Sc2CoPb (P4/mmm)

This crystal was derived from Sc2CoIn (P4/mmm) by replacing In by Pb.

We optimised the atoms and lattice with plane-wave PBEsol in VASP, keeping the symmetry. We then ran the hybrid HSE06 (our DFT code) on the result. For comparison we relaxed it with the machine-learned potential MACE-MPA-0.

Computing times, on virtual CPUs of a shared AMD EPYC server
Method | k-points | One run
PBEsol (VASP) | 12×12×6 | not given
MGGAC (VASP) | 12×12×6 | not given
r2SCAN (our DFT code) | 12×12×6 | 37 s on 1 CPU
HSE06 (our DFT code) | 10×10×5 | 70 s on 6 CPUs
HISS (our DFT code) | 10×10×5 | 86 s on 6 CPUs
MACE-MPA-0 | n/a | under 1 s on 1 CPU
PBEsol+DMFT (w2dynamics) | 16×16×8 | not given
One run is the wall time to compute the 4-atom cell from scratch, at fixed geometry with those k-points, plus any analysis of its bands, orbitals and charges, which differs between methods. DMFT's k-points and times are for primitive cells, which can have fewer atoms, and one run covers its bands and all the iterations of its loop.

PBEsol: This metal's phonons change too much with the k-mesh or smearing to give. The orbital moments come from the runs for the magnetic anisotropy, which add spin-orbit coupling to each method's collinear density on a finer k-mesh than the one listed (in the first method, 20×20×8), with the spins along the crystal's main axis of symmetry. The element is Co. Such a moment is a mean over its atoms, is positive along an atom's spin, and counts only what lies near the atom, in a way that differs between programs. In tests, PBEsol's were about right for Ni, but 25 to 40% below the measured ones for Fe and Co. HSE06 tends to make a metal's bands too wide and its moments too large, so a GGA is often nearer to measurement. The spins were started parallel, and another order may lie lower.

Tetragonal, P4/mmm (No. 123), with a = 3.153 Å, c = 7.764 Å
Sc 2g (0, 0, 0.193)
Co 1c (1/2, 1/2, 0)
Pb 1d (1/2, 1/2, 1/2)

Formation energy (eV/atom): PBEsol gives −0.366, MACE-MPA-0 gives −0.339
Spin moment per atom (μB): PBEsol gives 0.12, HSE06 gives 0.18
Volume per atom (Å³): PBEsol gives 19.30, MACE-MPA-0 gives 19.78
Orbital moment of the most magnetic element (μB): PBEsol gives 0.035

It has no band gap in PBEsol, and the states at the Fermi level are mainly Sc d and Co d. It has none in HSE06 or HISS either. With 16×16×7 k-points in place of 12×12×6, PBEsol gives a spin moment per atom of 0.09 μB. Dynamical mean-field theory (PBEsol+DMFT in w2dynamics; U = 7.3 eV and J = 0.88 eV on Co d) describes the paramagnet at 600 K. Such results depend on U and J. The paramagnet is a Fermi liquid. It has a mass enhancement of 1.3 and no large unscreened d moment.

At 0 K, PBEsol finds no imaginary vibration at the zone centre.